Relaxed structures: In2BiSe4

In In2BiSe4, one In atom in 8 (6-fold site) was replaced by Ge or Pb. All runs used one cell of 28 atoms, in which the atoms and the lattice relaxed.

In2BiSe4 (Imma), relaxed in HSE06:
{"group": "Imma", "cell": {"a": 8.292, "b": 8.446, "c": 11.819}, "sites": [["Bi", "4a", 0, 0, 0], ["In", "4c", 0.25, 0.25, 0.25], ["In", "4e", 0, 0.25, 0.6332], ["Se", "8h", 0, 0.025, 0.2486], ["Se", "8i", 0.2465, 0.25, 0.0107]]}

In2BiSe4 (Imma), relaxed in HSEsol:
{"group": "Imma", "cell": {"a": 8.172, "b": 8.343, "c": 11.73}, "sites": [["Bi", "4a", 0, 0, 0], ["In", "4c", 0.25, 0.25, 0.25], ["In", "4e", 0, 0.25, 0.6339], ["Se", "8h", 0, 0.0226, 0.2483], ["Se", "8i", 0.2489, 0.25, 0.0111]]}

Ge substituting for In (6-fold site) in In2BiSe4 (Imma), 1 in 8, relaxed in r2SCAN:
{"group": "P2/m", "cell": {"a": 8.275, "b": 8.428, "c": 11.788, "beta": 90.16}, "sites": [["Bi", "4o", 0.2592, 0.2488, 0.2458], ["Ge", "1d", 0.5, 0, 0], ["In", "1a", 0, 0, 0], ["In", "1f", 0, 0.5, 0.5], ["In", "1h", 0.5, 0.5, 0.5], ["In", "2m", 0.2404, 0, 0.6157], ["In", "2n", 0.2424, 0.5, 0.8827], ["Se", "2m", 0.0098, 0, 0.237], ["Se", "2m", 0.4945, 0, 0.7594], ["Se", "2n", 0.0086, 0.5, 0.2596], ["Se", "2n", 0.4946, 0.5, 0.742], ["Se", "4o", 0.2481, 0.2301, 0.9989], ["Se", "4o", 0.2488, 0.2762, 0.4981]]}

Ge substituting for In (6-fold site) in In2BiSe4 (Imma), 1 in 8, relaxed in PBEsol:
{"group": "P2/m", "cell": {"a": 8.223, "b": 8.364, "c": 11.716, "beta": 90.08}, "sites": [["Bi", "4o", 0.2403, 0.2513, 0.2461], ["Ge", "1b", 0, 0.5, 0], ["In", "1c", 0, 0, 0.5], ["In", "1e", 0.5, 0.5, 0], ["In", "1g", 0.5, 0, 0.5], ["In", "2m", 0.2593, 0, 0.8834], ["In", "2n", 0.2578, 0.5, 0.6162], ["Se", "2m", 0.0061, 0, 0.7407], ["Se", "2m", 0.4901, 0, 0.2602], ["Se", "2n", 0.0075, 0.5, 0.7622], ["Se", "2n", 0.4903, 0.5, 0.2374], ["Se", "4o", 0.2505, 0.2723, 0.9988], ["Se", "4o", 0.251, 0.2242, 0.4981]]}

Ge substituting for In (6-fold site) in In2BiSe4 (Imma), 1 in 8, relaxed in HSE06:
{"group": "P2/m", "cell": {"a": 8.28, "b": 8.413, "c": 11.782, "beta": 90.37}, "sites": [["Bi", "4o", 0.2605, 0.2488, 0.2449], ["Ge", "1d", 0.5, 0, 0], ["In", "1a", 0, 0, 0], ["In", "1f", 0, 0.5, 0.5], ["In", "1h", 0.5, 0.5, 0.5], ["In", "2m", 0.2375, 0, 0.6161], ["In", "2n", 0.2416, 0.5, 0.8813], ["Se", "2m", 0.0132, 0, 0.2342], ["Se", "2m", 0.4962, 0, 0.759], ["Se", "2n", 0.0095, 0.5, 0.2596], ["Se", "2n", 0.4941, 0.5, 0.7431], ["Se", "4o", 0.2477, 0.231, 0.9987], ["Se", "4o", 0.2489, 0.2788, 0.4967]]}

Pb substituting for In (6-fold site) in In2BiSe4 (Imma), 1 in 8, relaxed in r2SCAN:
{"group": "P2/m", "cell": {"a": 8.392, "b": 8.441, "c": 11.835, "beta": 90.89}, "sites": [["Bi", "4o", 0.2559, 0.2501, 0.2497], ["In", "1a", 0, 0, 0], ["In", "1f", 0, 0.5, 0.5], ["In", "1h", 0.5, 0.5, 0.5], ["In", "2m", 0.2331, 0, 0.6136], ["In", "2n", 0.2441, 0.5, 0.8773], ["Pb", "1d", 0.5, 0, 0], ["Se", "2m", 0.0101, 0, 0.2374], ["Se", "2m", 0.4968, 0, 0.26], ["Se", "2n", 0.007, 0.5, 0.2638], ["Se", "2n", 0.4968, 0.5, 0.7415], ["Se", "4o", 0.2327, 0.2416, 0.0022], ["Se", "4o", 0.2474, 0.2783, 0.4988]]}

Pb substituting for In (6-fold site) in In2BiSe4 (Imma), 1 in 8, relaxed in PBEsol:
{"group": "P2/m", "cell": {"a": 8.356, "b": 8.375, "c": 11.746, "beta": 90.66}, "sites": [["Bi", "4o", 0.256, 0.2501, 0.2503], ["In", "1a", 0, 0, 0], ["In", "1f", 0, 0.5, 0.5], ["In", "1h", 0.5, 0.5, 0.5], ["In", "2m", 0.2346, 0, 0.6141], ["In", "2n", 0.2428, 0.5, 0.8774], ["Pb", "1d", 0.5, 0, 0], ["Se", "2m", 0.0099, 0, 0.2385], ["Se", "2m", 0.4978, 0, 0.2588], ["Se", "2n", 0.0089, 0.5, 0.2641], ["Se", "2n", 0.4972, 0.5, 0.7404], ["Se", "4o", 0.2322, 0.2395, 0.0029], ["Se", "4o", 0.2475, 0.2784, 0.4999]]}

Pb substituting for In (6-fold site) in In2BiSe4 (Imma), 1 in 8, relaxed in HSE06:
{"group": "P2/m", "cell": {"a": 8.388, "b": 8.429, "c": 11.832, "beta": 90.87}, "sites": [["Bi", "4o", 0.2575, 0.2501, 0.249], ["In", "1a", 0, 0, 0], ["In", "1f", 0, 0.5, 0.5], ["In", "1h", 0.5, 0.5, 0.5], ["In", "2m", 0.2317, 0, 0.6138], ["In", "2n", 0.2419, 0.5, 0.8762], ["Pb", "1d", 0.5, 0, 0], ["Se", "2m", 0.0141, 0, 0.2343], ["Se", "2m", 0.495, 0, 0.2598], ["Se", "2n", 0.0076, 0.5, 0.2639], ["Se", "2n", 0.4951, 0.5, 0.7425], ["Se", "4o", 0.2326, 0.2423, 0.0018], ["Se", "4o", 0.248, 0.2802, 0.4969]]}

Pb substituting for In (6-fold site) in In2BiSe4 (Imma), 1 in 8, relaxed in HSEsol:
{"group": "P2/m", "cell": {"a": 8.301, "b": 8.336, "c": 11.701, "beta": 91.02}, "sites": [["Bi", "4o", 0.2585, 0.2499, 0.2496], ["In", "1a", 0, 0, 0], ["In", "1f", 0, 0.5, 0.5], ["In", "1h", 0.5, 0.5, 0.5], ["In", "2m", 0.2289, 0, 0.6133], ["In", "2n", 0.2418, 0.5, 0.8764], ["Pb", "1d", 0.5, 0, 0], ["Se", "2m", 0.0129, 0, 0.2358], ["Se", "2m", 0.4992, 0, 0.2602], ["Se", "2n", 0.0089, 0.5, 0.2641], ["Se", "2n", 0.4943, 0.5, 0.742], ["Se", "4o", 0.2323, 0.2419, 0.0019], ["Se", "4o", 0.2476, 0.2791, 0.4984]]}
